Crystal record: CrV2NbN4 (I-4m2)

This crystal was modelled from CrTi2NbN4 (I-4m2; itself made from TiN by substitution) by replacing Ti by V.

We optimised the atoms and lattice with plane-wave r2SCAN in VASP, keeping the symmetry. For comparison we relaxed it with the machine-learned potential PET-OMat-S.

Computing times, on virtual CPUs of a shared Intel Xeon server
Method | k-points | One run
r2SCAN (VASP) | 12×12×12 | not given
RPA@PBEsol (VASP) | n/a | not given
PET-OMat-S | n/a | under 1 s on 1 CPU
PBEsol+DMFT (w2dynamics) | 12×12×12 | 17 min on 16 CPUs
One run is the wall time to compute the 8-atom cell from scratch, at fixed geometry with those k-points, plus any analysis of its bands, orbitals and charges, which differs between methods. The RPA's time for a cell covers about twenty starts of its program, on the primitive cell and several k-meshes, which count as one run. DMFT's k-points and times are for primitive cells, which can have fewer atoms, and one run covers its bands and all the iterations of its loop.

A machine-learned potential finds that this structure, once disturbed, distorts and gains at least 28 meV per atom. r2SCAN tends to overstate a metal's moments. The density of states is a broadened average over interpolated bands, and can be 20% or more from the value at the Fermi level itself. The spins were started parallel, and another order may lie lower.

The crystal is tetragonal (I-4m2). Its primitive cell in POSCAR format:
CrV2NbN4
1.0
-2.1361 2.1361 4.1997
2.1361 -2.1361 4.1997
2.1361 2.1361 -4.1997
N V Cr Nb
4 2 1 1
Direct
0.2529 0.2529 0
0.0075 0.5075 0.5
0.7471 0.7471 0
0.4925 0.9925 0.5
0 0 0
0.25 0.75 0.5
0.5 0.5 0
0.75 0.25 0.5

At 0 K, PET-OMat-S finds it unstable, with imaginary vibration at the zone centre (down to 153i cm⁻¹). The RPA's numerical error is about 5 meV per atom in a crystal with a clear gap and 15 in one without (40 in a magnetic metal), or at times three times that, so it doesn't resolve smaller differences. Its formation energies count from magnetic elements whose own energies can be 0.1 to 0.2 eV per atom off. In RPA@PBEsol (VASP), at the r2SCAN geometry and so with some strain energy, this crystal's formation energy from the elements is −0.846 eV/atom.

Property | r2SCAN | PET-OMat-S
Formation energy (eV/atom) | −1.092 | −0.835
Spin moment per atom (μB) | 0.73 | n/a
Volume per atom (Å³) | 9.58 | 9.46
Density of states at E_F (states/eV per atom) | 0.64 | n/a

It has no band gap in r2SCAN, and the states at the Fermi level are mainly V d. Dynamical mean-field theory (PBEsol+DMFT in w2dynamics; U = 5.7 eV and J = 0.7 eV on Cr d; U = 3.1 eV and J = 0.48 eV on Nb d; U = 5.8 eV and J = 0.64 eV on V d; a static U of 6 eV on N p) describes the paramagnet at 600 K. Such results depend on U and J, and some true Mott insulators stay metals. The paramagnet is a bad metal, in which d electrons of V and Cr scatter too strongly to form quasiparticles, so it has no mass enhancement. It has unscreened d moments of up to 2.5 μB.